Relaxed structures: LiF

One point defect at a time was put into strained LiF: Li vacancy; F vacancy. The perfect cell has 32 atoms. Its lattice was held, and the atoms relaxed.

LiF (I4/mmm), under -1.6% of biaxial strain in the (001) plane, relaxed in PBEsol (VASP):
{"group": "I4/mmm", "cell": {"a": 2.785, "c": 4.049}, "sites": [["F", "2b", 0, 0, 0.5], ["Li", "2a", 0, 0, 0]]}

LiF (I4/mmm), under -1.6% of biaxial strain in the (001) plane, relaxed in PBEsol+D3 (SIESTA):
{"group": "I4/mmm", "cell": {"a": 2.785, "c": 3.981}, "sites": [["F", "2b", 0, 0, 0.5], ["Li", "2a", 0, 0, 0]]}

A neutral Li vacancy in LiF (I4/mmm), under -1.6% of biaxial strain in the (001) plane, 32-atom cell, spin-polarized, relaxed in PBEsol (VASP):
{"group": "I4/mmm", "cell": {"a": 7.878, "c": 8.098}, "sites": [["F", "4d", 0, 0.5, 0.25], ["F", "4e", 0, 0, 0.2629], ["F", "8f", 0.25, 0.25, 0.25], ["F", "8i", 0, 0.2591, 0], ["F", "8j", 0, 0.2507, 0.5], ["Li", "2b", 0, 0, 0.5], ["Li", "4c", 0, 0.5, 0], ["Li", "8h", 0.2455, 0.2455, 0], ["Li", "16n", 0, 0.2451, 0.2442]]}

A neutral Li vacancy in LiF (I4/mmm), under -1.6% of biaxial strain in the (001) plane, 32-atom cell, spin-polarized, relaxed in PBEsol+D3 (SIESTA):
{"group": "I4/mmm", "cell": {"a": 7.878, "c": 7.963}, "sites": [["F", "4d", 0, 0.5, 0.25], ["F", "4e", 0, 0, 0.2601], ["F", "8f", 0.25, 0.25, 0.25], ["F", "8i", 0, 0.2583, 0], ["F", "8j", 0, 0.2503, 0.5], ["Li", "2b", 0, 0, 0.5], ["Li", "4c", 0, 0.5, 0], ["Li", "8h", 0.2453, 0.2453, 0], ["Li", "16n", 0, 0.2451, 0.245]]}

A neutral F vacancy in LiF (I4/mmm), under -1.6% of biaxial strain in the (001) plane, 32-atom cell, spin-polarized, relaxed in PBEsol (VASP):
{"group": "I4/mmm", "cell": {"a": 7.878, "c": 8.098}, "sites": [["F", "2b", 0, 0, 0.5], ["F", "4c", 0, 0.5, 0], ["F", "8h", 0.25, 0.25, 0], ["F", "16n", 0, 0.2507, 0.2509], ["Li", "4d", 0, 0.5, 0.25], ["Li", "4e", 0, 0, 0.2552], ["Li", "8f", 0.25, 0.25, 0.25], ["Li", "8i", 0, 0.2529, 0], ["Li", "8j", 0, 0.2505, 0.5]]}

A neutral F vacancy in LiF (I4/mmm), under -1.6% of biaxial strain in the (001) plane, 32-atom cell, spin-polarized, relaxed in PBEsol+D3 (SIESTA):
{"group": "I4/mmm", "cell": {"a": 7.878, "c": 7.963}, "sites": [["F", "2b", 0, 0, 0.5], ["F", "4c", 0, 0.5, 0], ["F", "8h", 0.2496, 0.2496, 0.5], ["F", "16n", 0, 0.2506, 0.2507], ["Li", "4d", 0, 0.5, 0.25], ["Li", "4e", 0, 0, 0.2527], ["Li", "8f", 0.25, 0.25, 0.25], ["Li", "8i", 0, 0.2516, 0], ["Li", "8j", 0, 0.2502, 0.5]]}
